Relaxed structures: Sn4S2SeTe

Biaxial strain was applied to Sn4S2SeTe in the (100) plane. Positive strain is tensile. Indices refer to the conventional cell of the ordered crystal (C2/m). On the hexagonal axes of the simpler crystal in which Se and Te aren't told apart, (100) is of the type {0001}. The atoms and the rest of the lattice relaxed, so that the only stress is the imposed one.

Sn4S2SeTe (C2/m), relaxed in optB88-vdW (VASP):
{"group": "C2/m", "cell": {"a": 14.16, "b": 4.273, "c": 7.381, "beta": 99.84}, "sites": [["S", "4i", 0.2427, 0, 0.2462], ["Se", "2c", 0, 0, 0.5], ["Sn", "4i", 0.1306, 0.5, 0.3867], ["Sn", "4i", 0.1378, 0, 0.87], ["Te", "2b", 0, 0.5, 0]]}

Sn4S2SeTe (C2/m), relaxed in PBE (CP2K):
{"group": "C2/m", "cell": {"a": 14.215, "b": 4.289, "c": 7.415, "beta": 99.87}, "sites": [["S", "4i", 0.2431, 0, 0.2464], ["Se", "2c", 0, 0, 0.5], ["Sn", "4i", 0.1303, 0.5, 0.3862], ["Sn", "4i", 0.1376, 0, 0.8703], ["Te", "2b", 0, 0.5, 0]]}

Sn4S2SeTe (C2/m), -0.5% biaxial strain in the (100) plane, relaxed in r2SCAN (VASP):
{"group": "C2/m", "cell": {"a": 14.166, "b": 4.228, "c": 7.285, "beta": 99.4}, "sites": [["S", "4i", 0.2402, 0, 0.2409], ["Se", "2c", 0, 0, 0.5], ["Sn", "4i", 0.1288, 0.5, 0.3846], ["Sn", "4i", 0.1387, 0, 0.8718], ["Te", "2b", 0, 0.5, 0]]}

Sn4S2SeTe (C2/m), -0.5% biaxial strain in the (100) plane, relaxed in PBEsol (GPAW):
{"group": "C2/m", "cell": {"a": 13.936, "b": 4.175, "c": 7.193, "beta": 99.64}, "sites": [["S", "4i", 0.2416, 0, 0.2452], ["Se", "2c", 0, 0, 0.5], ["Sn", "4i", 0.1309, 0.5, 0.3872], ["Sn", "4i", 0.1379, 0, 0.8693], ["Te", "2b", 0, 0.5, 0]]}

Sn4S2SeTe (C2/m), -0.5% biaxial strain in the (100) plane, relaxed in optB88-vdW (VASP):
{"group": "C2/m", "cell": {"a": 14.228, "b": 4.253, "c": 7.343, "beta": 99.71}, "sites": [["S", "4i", 0.2423, 0, 0.2457], ["Se", "2c", 0, 0, 0.5], ["Sn", "4i", 0.1304, 0.5, 0.3866], ["Sn", "4i", 0.1378, 0, 0.8699], ["Te", "2b", 0, 0.5, 0]]}

Sn4S2SeTe (C2/m), -0.5% biaxial strain in the (100) plane, relaxed in PBE (CP2K):
{"group": "C2/m", "cell": {"a": 14.28, "b": 4.268, "c": 7.376, "beta": 99.74}, "sites": [["S", "4i", 0.2426, 0, 0.2459], ["Se", "2c", 0, 0, 0.5], ["Sn", "4i", 0.1301, 0.5, 0.3861], ["Sn", "4i", 0.1377, 0, 0.8703], ["Te", "2b", 0, 0.5, 0]]}

Sn4S2SeTe (C2/m), +0.5% biaxial strain in the (100) plane, relaxed in r2SCAN (VASP):
{"group": "C2/m", "cell": {"a": 14.024, "b": 4.271, "c": 7.358, "beta": 99.7}, "sites": [["S", "4i", 0.2414, 0, 0.2425], ["Se", "2c", 0, 0, 0.5], ["Sn", "4i", 0.1295, 0.5, 0.385], ["Sn", "4i", 0.1384, 0, 0.8719], ["Te", "2b", 0, 0.5, 0]]}

Sn4S2SeTe (C2/m), +0.5% biaxial strain in the (100) plane, relaxed in PBEsol (GPAW):
{"group": "C2/m", "cell": {"a": 13.786, "b": 4.217, "c": 7.265, "beta": 99.88}, "sites": [["S", "4i", 0.2426, 0, 0.2463], ["Se", "2c", 0, 0, 0.5], ["Sn", "4i", 0.1313, 0.5, 0.3871], ["Sn", "4i", 0.138, 0, 0.8696], ["Te", "2b", 0, 0.5, 0]]}

Sn4S2SeTe (C2/m), +0.5% biaxial strain in the (100) plane, relaxed in optB88-vdW (VASP):
{"group": "C2/m", "cell": {"a": 14.085, "b": 4.295, "c": 7.417, "beta": 99.95}, "sites": [["S", "4i", 0.2431, 0, 0.2468], ["Se", "2c", 0, 0, 0.5], ["Sn", "4i", 0.1308, 0.5, 0.3867], ["Sn", "4i", 0.1377, 0, 0.8699], ["Te", "2b", 0, 0.5, 0]]}

Sn4S2SeTe (C2/m), +0.5% biaxial strain in the (100) plane, relaxed in PBE (CP2K):
{"group": "C2/m", "cell": {"a": 14.144, "b": 4.311, "c": 7.45, "beta": 99.97}, "sites": [["S", "4i", 0.2435, 0, 0.247], ["Se", "2c", 0, 0, 0.5], ["Sn", "4i", 0.1306, 0.5, 0.3863], ["Sn", "4i", 0.1375, 0, 0.8702], ["Te", "2b", 0, 0.5, 0]]}

Sn4S2SeTe (C2/m), +1% biaxial strain in the (100) plane, relaxed in r2SCAN (VASP):
{"group": "C2/m", "cell": {"a": 13.952, "b": 4.292, "c": 7.395, "beta": 99.85}, "sites": [["S", "4i", 0.242, 0, 0.2435], ["Se", "2c", 0, 0, 0.5], ["Sn", "4i", 0.1299, 0.5, 0.3853], ["Sn", "4i", 0.1383, 0, 0.8718], ["Te", "2b", 0, 0.5, 0]]}

Sn4S2SeTe (C2/m), +1% biaxial strain in the (100) plane, relaxed in PBEsol (GPAW):
{"group": "C2/m", "cell": {"a": 13.711, "b": 4.237, "c": 7.301, "beta": 100.01}, "sites": [["S", "4i", 0.243, 0, 0.2468], ["Se", "2c", 0, 0, 0.5], ["Sn", "4i", 0.1315, 0.5, 0.3871], ["Sn", "4i", 0.138, 0, 0.8697], ["Te", "2b", 0, 0.5, 0]]}

Sn4S2SeTe (C2/m), +1% biaxial strain in the (100) plane, relaxed in optB88-vdW (VASP):
{"group": "C2/m", "cell": {"a": 14.014, "b": 4.317, "c": 7.454, "beta": 100.07}, "sites": [["S", "4i", 0.2436, 0, 0.2474], ["Se", "2c", 0, 0, 0.5], ["Sn", "4i", 0.131, 0.5, 0.3868], ["Sn", "4i", 0.1377, 0, 0.8698], ["Te", "2b", 0, 0.5, 0]]}

Sn4S2SeTe (C2/m), +1% biaxial strain in the (100) plane, relaxed in PBE (CP2K):
{"group": "C2/m", "cell": {"a": 14.077, "b": 4.333, "c": 7.487, "beta": 100.09}, "sites": [["S", "4i", 0.244, 0, 0.2477], ["Se", "2c", 0, 0, 0.5], ["Sn", "4i", 0.1308, 0.5, 0.3864], ["Sn", "4i", 0.1375, 0, 0.87], ["Te", "2b", 0, 0.5, 0]]}

Sn4S2SeTe (C2/m), +1% biaxial strain in the (100) plane, other dimensions held, relaxed in r2SCAN (VASP):
{"group": "C2/m", "cell": {"a": 14.097, "b": 4.292, "c": 7.395, "beta": 99.65}, "sites": [["S", "4i", 0.2411, 0, 0.2413], ["Se", "2c", 0, 0, 0.5], ["Sn", "4i", 0.129, 0.5, 0.3842], ["Sn", "4i", 0.1387, 0, 0.8727], ["Te", "2b", 0, 0.5, 0]]}

Sn4S2SeTe (C2/m), +1% biaxial strain in the (100) plane, other dimensions held, relaxed in PBEsol (GPAW):
{"group": "C2/m", "cell": {"a": 13.865, "b": 4.237, "c": 7.301, "beta": 99.86}, "sites": [["S", "4i", 0.2427, 0, 0.2462], ["Se", "2c", 0, 0, 0.5], ["Sn", "4i", 0.1311, 0.5, 0.3868], ["Sn", "4i", 0.138, 0, 0.8699], ["Te", "2b", 0, 0.5, 0]]}

Sn4S2SeTe (C2/m), +1% biaxial strain in the (100) plane, other dimensions held, relaxed in optB88-vdW (VASP):
{"group": "C2/m", "cell": {"a": 14.159, "b": 4.317, "c": 7.454, "beta": 99.94}, "sites": [["S", "4i", 0.2434, 0, 0.2468], ["Se", "2c", 0, 0, 0.5], ["Sn", "4i", 0.1306, 0.5, 0.3864], ["Sn", "4i", 0.1377, 0, 0.8702], ["Te", "2b", 0, 0.5, 0]]}

Sn4S2SeTe (C2/m), +1% biaxial strain in the (100) plane, other dimensions held, relaxed in PBE (CP2K):
{"group": "C2/m", "cell": {"a": 14.216, "b": 4.333, "c": 7.487, "beta": 99.95}, "sites": [["S", "4i", 0.2437, 0, 0.2469], ["Se", "2c", 0, 0, 0.5], ["Sn", "4i", 0.1304, 0.5, 0.386], ["Sn", "4i", 0.1376, 0, 0.8705], ["Te", "2b", 0, 0.5, 0]]}
